Crystal record: ErFe2SiC (Cmcm)

The starting structure is Materials Project mp-1206739.

VASP relaxed the atoms and the lattice in PBE, with PBE PAW potentials (C, Si, Fe_pv, Er_3), a 520 eV cutoff, Gaussian smearing of 0.1 eV and 8×8×4 k-points along the computed cell's own vectors. The spins are collinear and spin–orbit coupling is left out, so no moment has an orbital part. An atom's moment is the part within a sphere round it, so the atoms' moments needn't add up to the cell's. In a test, a search of spin orders like the one below ended with antiparallel spins for three in four known antiferromagnets, and with parallel ones for seven in eight ferromagnets.

Computing times, on virtual CPUs of a shared server
Method | k-points | Work | Runs | Total CPU time
PBE (VASP) | 8×8×4 | 1 cell of 10 atoms, relaxed | 6 | 3.7 h
A total includes any relaxation, mostly from another method's geometry, and further runs for band edges, spin states, other properties or references, whose cells and meshes can differ.

The 4f electrons of Er are frozen in the core, as in Er³⁺, so no computed moment includes theirs. By Hund's rules the free ion has 9 μB, from spin and orbit together, and a crystal's field can lower that. The PBE formation energy is against the pure elements, each relaxed by the same method, and has no fitted corrections. In a test on known compounds, such values lay typically 0.05 eV per atom from measured enthalpies, and over 0.18 in one case of ten. It doesn't show whether the crystal is stable against other compounds.

Property | Method and value
Net spin moment of the 10-atom cell, without the 4f electrons of Er | PBE gives 0.02 μB
Formation energy | PBE gives −0.546 eV/atom
Volume | PBE gives 12.93 Å³ per atom

In PBE the state given has no atom with a moment of 0.1 μB or more, and no gap or one of under 0.1 eV. Its spins started with sizes of 3 μB on Fe. The crystal was first relaxed from a start with parallel spins, and two other patterns of signs were then tried at that geometry. The first state is the one given. The nearest other had antiparallel spins that cancel, and lay within 1 meV per atom of Fe of it, above or below. So small a difference leaves the true order open. The relaxation kept the symmetry of the atoms and their starting spins. Any distortions of under 0.02 Å were then averaged out.

The crystal is orthorhombic, Cmcm (No. 63), with a = 3.717 Å, b = 10.399 Å, c = 6.693 Å. These and the sites are of the conventional cell, and the computed one has 10 atoms.

Element | Site | Position | Spin moment in PBE, without the 4f electrons of Er (μB)
C | 4a | 0, 0, 0 | 0.00
Si | 4c | 0, 0.2697, 1/4 | 0.00
Fe | 8f | 0, 0.1649, 0.5626 | 0.00
Er | 4c | 0, 0.5503, 1/4 | 0.00